ZrTaV4 (Cm)

ZrTaV4 was built from TaV2 (Fd-3m) by making a 2 + 2 superlattice of Ta and Zr (001) planes, then rearranging the Zr and Ta atoms into a pattern of space group Cm.

How was it computed?
Structure relaxed by PBEsol in a DFT program. Also run on that structure: the hybrid HSE06.

Computing times, on virtual CPUs of a shared AMD EPYC server
Method | k-points | One run
PBEsol | 5×5×5 | 3.3 min on 2 CPUs
r2SCAN | 5×5×5 | 3.1 min on 2 CPUs
HSE06 | 5×5×5 | 3.9 min on 16 CPUs
One run is the wall time to compute the 24-atom cell from scratch, at fixed geometry with those k-points, plus any analysis of its bands, orbitals and charges, which differs between methods.

HSE06 tends to make a metal's bands too wide and its moments too large, so a GGA is often nearer to measurement. The density of states is a broadened average over interpolated bands, and can be 20% or more from the value at the Fermi level itself. The k-mesh alone can make changes of about 3% in the density of states, so its trend here is hardly resolved.

What does the calculation predict?
Method | Formation energy (eV/atom) | Volume per atom (Å³) | Density of states within 0.4 eV of E_F (states/eV per atom)
PBEsol | −0.017 | 15.25 | 1.47
HSE06 | n/a | n/a | 1.18

It has no band gap in PBEsol, and the states at the Fermi level are mainly V d. It has none in HSE06 either.

What is known of its stability?
At 0 K, the machine-learned potential PET-OMAD-S finds no imaginary vibration at the zone centre. In PBEsol another ordering, of space group I212121, lies 4 meV/atom lower.

Where are the atoms?
data_ZrTaV4
_symmetry_space_group_name_H-M 'Cm'
_symmetry_Int_Tables_number 8
_cell_length_a 10.134
_cell_length_b 10.102
_cell_length_c 8.725
_cell_angle_alpha 90
_cell_angle_beta 124.95
_cell_angle_gamma 90
loop_
_atom_site_label
_atom_site_fract_x
_atom_site_fract_y
_atom_site_fract_z
V1 0.2014 0.3767 0.8884
V2 0.1899 0.1266 0.8821
V3 0.1933 0.1237 0.3828
V4 0.2023 0.3738 0.3873
V5 0.1869 0 0.6253
V6 0.6968 0 0.6348
V7 0.202 0.2502 0.1407
V8 0.4474 0 0.6288
V9 0.9453 0 0.6308
V10 0.4471 0.2573 0.1404
Zr1 0.383 0.2503 0.759
Zr2 0.384 0 0.2603
Ta1 0.8869 0 0.2624
Zr3 0.5118 0 0.0121
Ta2 0.0082 0 0.013
Ta3 0.0086 0.2475 0.5079